Crystal record: TiWNi4 (F-43m)

TiWNi4 was derived from TiWCo4 (F-43m; itself made from TiCo2 by substitution) by replacing Co by Ni.

The geometry is from PBE (VASP, 500 eV cutoff) under symmetry constraints. Single-point runs followed with SCAN (VASP). Values from the machine-learned potential PET-OMat-S follow a separate relaxation.

Computing times, on virtual CPUs of a shared server
Method | k-points | One run
PBE (VASP) | 9×9×9 | 4.2 min on 1 CPU
SCAN (VASP) | 9×9×9 | 8.9 min on 2 CPUs
PET-OMat-S | n/a | under 1 s on 1 CPU
One run is the wall time to compute the 6-atom cell from scratch, at fixed geometry with those k-points, plus any analysis of its bands, orbitals and charges, which differs between methods.

The density of states is a broadened average over interpolated bands, and can be 20% or more from the value at the Fermi level itself. The spins were started parallel, and another order may lie lower.

The crystal is cubic (F-43m). Its primitive cell in POSCAR format:
TiWNi4
1.0
-2.3623 3.3407 2.3623
0 0 4.7245
2.3623 3.3407 2.3623
Ti Ni W
1 4 1
Direct
0 0 0
0.3752 0.3752 0.8743
0.3752 0.8743 0.3752
0.3752 0.3752 0.3752
0.8743 0.3752 0.3752
0.75 0.75 0.75

Property | Method and value
Formation energy (eV/atom) | PBE gives −0.133, PET-OMat-S gives −0.133
Spin moment per atom (μB) | PBE gives 0.31, SCAN gives 0.40
Volume per atom (Å³) | PBE gives 12.43, PET-OMat-S gives 12.34
Bulk modulus (GPa) | PET-OMat-S gives 207
Density of states at E_F (states/eV per atom) | PBE gives 1.32, SCAN gives 0.78

It has no band gap in PBE, and the states at the Fermi level are mainly Ni d and W d.

At 0 K, PET-OMat-S finds no imaginary vibration in a supercell of 48 atoms.